Relaxed structures: Pd8Au3

The outermost plane of Pd on both faces of a (100) film of Pd8Au3 was replaced by Ni, Ag or Pt. The film has 22 atoms in its cell. They relaxed, at the in-plane lattice that an earlier step gave it.

A (100) film of Pd8Au3, about 8 Å thick ({510} on the underlying cubic axes), relaxed in PBEsol:
22
Lattice="10.0345 0 0 0 3.9222 0 0 0 21.1102" pbc="T T F"
Pd 1.731 0 6.658
Pd 3.522 1.961 7.02
Pd 5.372 0 7.316
Au 7.334 1.961 7.561
Pd 9.235 0 7.975
Au 1.1 1.961 8.385
Pd 3.116 0 8.923
Au 5.056 1.961 9.269
Pd 6.974 0 9.55
Pd 8.862 1.961 9.909
Pd 0.773 0 10.331
Pd 2.711 1.961 10.779
Pd 4.655 0 11.201
Pd 6.544 1.961 11.561
Au 8.462 0 11.841
Pd 0.367 1.961 12.187
Au 2.383 0 12.726
Pd 4.283 1.961 13.136
Au 6.183 0 13.549
Pd 8.145 1.961 13.794
Pd 9.995 0 14.09
Pd 1.753 1.961 14.452

A (100) film of Pd8Au3, about 8 Å thick ({510} on the underlying cubic axes), relaxed in r2SCAN:
22
Lattice="10.0345 0 0 0 3.9222 0 0 0 21.1102" pbc="T T F"
Pd 1.753 0 6.562
Pd 3.554 1.961 6.933
Pd 5.405 0 7.233
Au 7.359 1.961 7.491
Pd 9.249 0 7.908
Au 1.116 1.961 8.331
Pd 3.123 0 8.879
Au 5.065 1.961 9.233
Pd 6.99 0 9.534
Pd 8.876 1.961 9.9
Pd 0.772 0 10.331
Pd 2.711 1.961 10.779
Pd 4.642 0 11.21
Pd 6.528 1.961 11.577
Au 8.453 0 11.877
Pd 0.361 1.961 12.231
Au 2.368 0 12.779
Pd 4.269 1.961 13.202
Au 6.159 0 13.619
Pd 8.113 1.961 13.877
Pd 9.964 0 14.177
Pd 1.73 1.961 14.548

A (100) film of Pd8Au3, about 8 Å thick ({510} on the underlying cubic axes), with Ni for the outermost Pd, spin-polarized, relaxed in PBEsol:
22
Lattice="10.0345 0 0 0 3.9222 0 0 0 20.7952" pbc="T T F"
Ni 1.785 0 6.758
Pd 3.449 1.961 6.865
Pd 5.361 0 7.157
Au 7.341 1.961 7.402
Pd 9.265 0 7.794
Au 1.086 1.961 8.203
Pd 3.114 0 8.783
Au 5.054 1.961 9.101
Pd 6.975 0 9.387
Pd 8.859 1.961 9.744
Pd 0.767 0 10.161
Pd 2.716 1.961 10.635
Pd 4.659 0 11.051
Pd 6.543 1.961 11.408
Au 8.464 0 11.694
Pd 0.369 1.961 12.013
Au 2.397 0 12.592
Pd 4.253 1.961 13.001
Au 6.177 0 13.393
Pd 8.157 1.961 13.639
Pd 0.035 0 13.931
Ni 1.698 1.961 14.038

A (100) film of Pd8Au3, about 8 Å thick ({510} on the underlying cubic axes), with Ni for the outermost Pd, spin-polarized, relaxed in r2SCAN:
22
Lattice="10.0345 0 0 0 3.9222 0 0 0 20.7952" pbc="T T F"
Ni 1.813 0 6.667
Pd 3.46 1.961 6.76
Pd 5.401 0 7.077
Au 7.37 1.961 7.337
Pd 9.283 0 7.723
Au 1.108 1.961 8.155
Pd 3.111 0 8.724
Au 5.056 1.961 9.062
Pd 6.988 0 9.375
Pd 8.872 1.961 9.729
Pd 0.762 0 10.16
Pd 2.722 1.961 10.635
Pd 4.645 0 11.066
Pd 6.53 1.961 11.42
Au 8.461 0 11.734
Pd 0.373 1.961 12.071
Au 2.376 0 12.64
Pd 4.235 1.961 13.072
Au 6.148 0 13.458
Pd 8.117 1.961 13.718
Pd 0.023 0 14.035
Ni 1.67 1.961 14.128

A (100) film of Pd8Au3, about 8 Å thick ({510} on the underlying cubic axes), with Ag for the outermost Pd, relaxed in PBEsol:
22
Lattice="10.0345 0 0 0 3.9222 0 0 0 20.7952" pbc="T T F"
Ag 1.658 0 6.35
Pd 3.559 1.961 6.848
Pd 5.408 0 7.162
Au 7.344 1.961 7.419
Pd 9.227 0 7.842
Au 1.115 1.961 8.205
Pd 3.094 0 8.71
Au 5.044 1.961 9.109
Pd 6.972 0 9.407
Pd 8.889 1.961 9.765
Pd 0.78 0 10.182
Pd 2.704 1.961 10.613
Pd 4.629 0 11.031
Pd 6.546 1.961 11.388
Au 8.474 0 11.687
Pd 0.389 1.961 12.086
Au 2.368 0 12.59
Pd 4.291 1.961 12.953
Au 6.174 0 13.376
Pd 8.11 1.961 13.633
Pd 9.958 0 13.947
Ag 1.825 1.961 14.445

A (100) film of Pd8Au3, about 8 Å thick ({510} on the underlying cubic axes), with Ag for the outermost Pd, relaxed in r2SCAN:
22
Lattice="10.0345 0 0 0 3.9222 0 0 0 20.7952" pbc="T T F"
Ag 1.671 0 6.253
Pd 3.587 1.961 6.762
Pd 5.443 0 7.078
Au 7.371 1.961 7.348
Pd 9.246 0 7.772
Au 1.132 1.961 8.154
Pd 3.1 0 8.665
Au 5.053 1.961 9.073
Pd 6.989 0 9.39
Pd 8.901 1.961 9.754
Pd 0.779 0 10.181
Pd 2.705 1.961 10.614
Pd 4.617 0 11.041
Pd 6.529 1.961 11.405
Au 8.465 0 11.723
Pd 0.383 1.961 12.13
Au 2.352 0 12.641
Pd 4.272 1.961 13.023
Au 6.147 0 13.447
Pd 8.075 1.961 13.717
Pd 9.931 0 14.033
Ag 1.812 1.961 14.542

A (100) film of Pd8Au3, about 8 Å thick ({510} on the underlying cubic axes), with Pt for the outermost Pd, relaxed in PBEsol:
22
Lattice="10.0345 0 0 0 3.9222 0 0 0 20.7952" pbc="T T F"
Pt 1.755 0 6.573
Pd 3.507 1.961 6.835
Pd 5.371 0 7.149
Au 7.348 1.961 7.394
Pd 9.253 0 7.776
Au 1.092 1.961 8.258
Pd 3.147 0 8.791
Au 5.069 1.961 9.101
Pd 6.982 0 9.377
Pd 8.848 1.961 9.752
Pd 0.764 0 10.163
Pd 2.719 1.961 10.632
Pd 4.67 0 11.044
Pd 6.536 1.961 11.418
Au 8.449 0 11.694
Pd 0.337 1.961 12.005
Au 2.391 0 12.537
Pd 4.265 1.961 13.019
Au 6.17 0 13.401
Pd 8.147 1.961 13.646
Pd 10.011 0 13.96
Pt 1.728 1.961 14.223

A (100) film of Pd8Au3, about 8 Å thick ({510} on the underlying cubic axes), with Pt for the outermost Pd, relaxed in r2SCAN:
22
Lattice="10.0345 0 0 0 3.9222 0 0 0 20.7952" pbc="T T F"
Pt 1.787 0 6.489
Pd 3.542 1.961 6.738
Pd 5.4 0 7.069
Au 7.374 1.961 7.327
Pd 9.269 0 7.711
Au 1.11 1.961 8.207
Pd 3.155 0 8.745
Au 5.078 1.961 9.066
Pd 6.999 0 9.359
Pd 8.866 1.961 9.748
Pd 0.77 0 10.16
Pd 2.714 1.961 10.636
Pd 4.652 0 11.047
Pd 6.519 1.961 11.436
Au 8.44 0 11.729
Pd 0.328 1.961 12.05
Au 2.373 0 12.589
Pd 4.249 1.961 13.084
Au 6.144 0 13.468
Pd 8.117 1.961 13.726
Pd 9.976 0 14.057
Pt 1.696 1.961 14.306
